Relaxed structures: SnGe3Si2N8

Biaxial strain was applied to SnGe3Si2N8 in the (010) plane. Positive strain is tensile. Indices refer to the conventional cell of the ordered crystal (Pm). The atoms and the rest of the lattice relaxed, so that the only stress is the imposed one.

SnGe3Si2N8 (Pm), -0.5% biaxial strain in the (010) plane, relaxed in PBE (VASP):
{"group": "Pm", "cell": {"a": 7.997, "b": 3.103, "c": 8.098, "beta": 119.46}, "sites": [["Ge", "1a", 0.5904, 0, 0.8294], ["Ge", "1b", 0.7762, 0.5, 0.6008], ["Ge", "1b", 0.8406, 0.5, 0.2377], ["N", "1a", 0.2879, 0, 0.9918], ["N", "1a", 0.3269, 0, 0.6642], ["N", "1a", 0.7102, 0, 0.6816], ["N", "1a", 0.9861, 0, 0.2976], ["N", "1b", 0.0384, 0.5, 0.683], ["N", "1b", 0.303, 0.5, 0.3614], ["N", "1b", 0.6613, 0.5, 0.9764], ["N", "1b", 0.6813, 0.5, 0.3421], ["Si", "1a", 0.1659, 0, 0.7496], ["Si", "1a", 0.2371, 0, 0.4202], ["Sn", "1b", 0.3947, 0.5, 0.1642]]}

SnGe3Si2N8 (Pm), +0.5% biaxial strain in the (010) plane, relaxed in PBE (VASP):
{"group": "Pm", "cell": {"a": 8.077, "b": 3.091, "c": 8.179, "beta": 119.46}, "sites": [["Ge", "1a", 0.5897, 0, 0.8272], ["Ge", "1b", 0.7773, 0.5, 0.6], ["Ge", "1b", 0.8383, 0.5, 0.2362], ["N", "1a", 0.2934, 0, 0.9928], ["N", "1a", 0.3261, 0, 0.6637], ["N", "1a", 0.7081, 0, 0.6788], ["N", "1a", 0.985, 0, 0.2991], ["N", "1b", 0.0392, 0.5, 0.6858], ["N", "1b", 0.3002, 0.5, 0.3601], ["N", "1b", 0.6628, 0.5, 0.9751], ["N", "1b", 0.6815, 0.5, 0.342], ["Si", "1a", 0.1681, 0, 0.7519], ["Si", "1a", 0.2348, 0, 0.4204], ["Sn", "1b", 0.3955, 0.5, 0.1669]]}

SnGe3Si2N8 (Pm), +1% biaxial strain in the (010) plane, relaxed in PBE (VASP):
{"group": "Pm", "cell": {"a": 8.118, "b": 3.085, "c": 8.22, "beta": 119.46}, "sites": [["Ge", "1a", 0.5894, 0, 0.8263], ["Ge", "1b", 0.7778, 0.5, 0.5997], ["Ge", "1b", 0.8374, 0.5, 0.2356], ["N", "1a", 0.2957, 0, 0.9932], ["N", "1a", 0.3257, 0, 0.6635], ["N", "1a", 0.7073, 0, 0.6776], ["N", "1a", 0.9845, 0, 0.2998], ["N", "1b", 0.0396, 0.5, 0.687], ["N", "1b", 0.299, 0.5, 0.3594], ["N", "1b", 0.6634, 0.5, 0.9745], ["N", "1b", 0.6815, 0.5, 0.342], ["Si", "1a", 0.1691, 0, 0.7529], ["Si", "1a", 0.2337, 0, 0.4204], ["Sn", "1b", 0.3959, 0.5, 0.168]]}

SnGe3Si2N8 (Pm), +1% biaxial strain in the (010) plane, other dimensions held, relaxed in PBE (VASP):
{"group": "Pm", "cell": {"a": 8.118, "b": 3.098, "c": 8.22, "beta": 119.46}, "sites": [["Ge", "1a", 0.5896, 0, 0.8261], ["Ge", "1b", 0.7781, 0.5, 0.5998], ["Ge", "1b", 0.8373, 0.5, 0.2353], ["N", "1a", 0.2962, 0, 0.9937], ["N", "1a", 0.3257, 0, 0.6635], ["N", "1a", 0.7075, 0, 0.6774], ["N", "1a", 0.984, 0, 0.2996], ["N", "1b", 0.0401, 0.5, 0.6877], ["N", "1b", 0.2984, 0.5, 0.3594], ["N", "1b", 0.6636, 0.5, 0.974], ["N", "1b", 0.6815, 0.5, 0.3419], ["Si", "1a", 0.1693, 0, 0.7533], ["Si", "1a", 0.2333, 0, 0.4203], ["Sn", "1b", 0.3956, 0.5, 0.168]]}
